Relaxed structures: MgGa2HfO6

In MgGa2HfO6, a fraction x of the Ga atoms was replaced by Al. Every composition used one cell of 10 atoms with 2 of these sites, and the atoms and the lattice relaxed.

MgGa2HfO6 (R3), relaxed in HSE06 (VASP):
{"group": "R3", "cell": {"a": 5.128, "c": 13.79}, "sites": [["Ga", "3a", 0, 0, 0.2922], ["Ga", "3a", 0, 0, 0.7869], ["Hf", "3a", 0, 0, 0.5028], ["Mg", "3a", 0, 0, 0.0004], ["O", "9b", 0.0182, 0.3136, 0.8946], ["O", "9b", 0.0192, 0.7106, 0.3954]]}

MgGa2HfO6 (R3), relaxed in PBEsol (Quantum ESPRESSO):
{"group": "R3", "cell": {"a": 5.143, "c": 13.777}, "sites": [["Ga", "3a", 0, 0, 0.2923], ["Ga", "3a", 0, 0, 0.7868], ["Hf", "3a", 0, 0, 0.5037], ["Mg", "3a", 0, 0, 0.0009], ["O", "9b", 0.0187, 0.7107, 0.3951], ["O", "9b", 0.0193, 0.3128, 0.8945]]}

MgGa2HfO6 (R3), relaxed in r2SCAN-L (VASP):
{"group": "R3", "cell": {"a": 5.141, "c": 13.818}, "sites": [["Ga", "3a", 0, 0, 0.2134], ["Ga", "3a", 0, 0, 0.708], ["Hf", "3a", 0, 0, 0.4971], ["Mg", "3a", 0, 0, 0], ["O", "9b", 0.0385, 0.3546, 0.7716], ["O", "9b", 0.0415, 0.683, 0.2714]]}

MgAlGaHfO6 (R3), relaxed in PBEsol (Quantum ESPRESSO):
{"group": "R3", "cell": {"a": 5.096, "c": 13.537}, "sites": [["Al", "3a", 0, 0, 0.2076], ["Ga", "3a", 0, 0, 0.7076], ["Hf", "3a", 0, 0, 0.4959], ["Mg", "3a", 0, 0, 0.9948], ["O", "9b", 0.048, 0.7015, 0.2716], ["O", "9b", 0.0509, 0.3584, 0.7756]]}

MgAlGaHfO6 (R3), relaxed in r2SCAN-L (VASP):
{"group": "R3", "cell": {"a": 5.087, "c": 13.568}, "sites": [["Al", "3a", 0, 0, 0.2078], ["Ga", "3a", 0, 0, 0.7077], ["Hf", "3a", 0, 0, 0.4966], ["Mg", "3a", 0, 0, 0.9957], ["O", "9b", 0.0455, 0.7003, 0.2713], ["O", "9b", 0.0504, 0.3595, 0.7753]]}

MgAl2HfO6 (R3), relaxed in r2SCAN-L (VASP):
{"group": "R3", "cell": {"a": 5.027, "c": 13.278}, "sites": [["Al", "3a", 0, 0, 0.2082], ["Al", "3a", 0, 0, 0.704], ["Hf", "3a", 0, 0, 0.4914], ["Mg", "3a", 0, 0, 0.9945], ["O", "9b", 0.0546, 0.3469, 0.7754], ["O", "9b", 0.0565, 0.7062, 0.2745]]}
